Computed properties of In2ScTi5Ag4 (I4/mmm)

In2ScTi5Ag4 was modelled from MgSc3Pd2 (P4/mmm) by replacing Pd by Ag, then replacing Mg by In, then replacing 83.3% of the Sc by Ti in an ordered pattern.

How was it computed?
r2SCAN: meta-GGA DFT, gave the structure
HISS: hybrid DFT, relaxed for itself
PBEsol: plane-wave DFT, relaxed for itself

Computing times, on virtual CPUs of a shared AMD EPYC server
Method | k-points | One run
r2SCAN | 6×6×6 | 2.4 min on 1 CPU
PBEsol | 6×6×6 | 93 s on 1 CPU
r2SCAN (second run) | 6×6×6 | 99 s on 1 CPU
HISS | 6×6×6 | 1.8 min on 16 CPUs
PBEsol+DMFT (w2dynamics) | 8×8×8 | not given
One run is the wall time to compute the 12-atom cell from scratch, at fixed geometry with those k-points, plus any analysis of its bands, orbitals and charges, which differs between methods. DMFT's k-points and times are for primitive cells, which can have fewer atoms, and one run covers its bands and all the iterations of its loop.

The cell's proportions changed by 33% as it relaxed. r2SCAN tends to overstate a metal's moments. HISS tends to make a metal's bands too wide and its moments too large, so a GGA is often nearer to measurement. HISS is a doubly range-separated hybrid on PBE, with exact exchange only at middle range. Bulk In2ScTi5Ag4 was computed with parallel spins. At its relaxed geometry under PBEsol, one antiparallel start ends within 15 meV per magnetic atom, so the true order is left open. That test may not hold for r2SCAN, which finds much larger moments.

What does the calculation predict?
Method | Formation energy (eV/atom) | Spin moment per atom (μB) | Volume per atom (Å³) | Bulk modulus (GPa)
r2SCAN | −0.076 | 0.54 | 18.27 | n/a
HISS | n/a | 0.80 | n/a | n/a
PBEsol | −0.069 | 0.10 | 17.56 | 112

It has no band gap in r2SCAN, and the states at the Fermi level are mainly Ti d. It has none in HISS either. Dynamical mean-field theory (PBEsol+DMFT in w2dynamics; U = 3.7 eV and J = 0.57 eV on Ti d) describes the paramagnet at 600 K. Such results depend on U and J. The paramagnet is a metal whose quasiparticles are damped, so its mass enhancement is rough. It has a mass enhancement of 1.6 and unscreened d moments of up to 1.0 μB.

What is known of its stability?
At 0 K, r2SCAN finds no imaginary vibration at the zone centre.

Where are the atoms?
The crystal is tetragonal (I4/mmm). Its primitive cell in fractional coordinates:
a, b, c = 4.169, 4.169, 12.957 Å; α, β, γ = 99.26°, 99.26°, 90°
In 0.25 0.75 0.5
In 0.75 0.25 0.5
Ti 0 0 0
Ti 0.1629 0.1629 0.3257
Ti 0.6628 0.6628 0.3257
Ti 0.3372 0.3372 0.6743
Ti 0.8371 0.8371 0.6743
Sc 0.5 0.5 0
Ag 0.0833 0.5833 0.1667
Ag 0.5833 0.0833 0.1667
Ag 0.4167 0.9167 0.8333
Ag 0.9167 0.4167 0.8333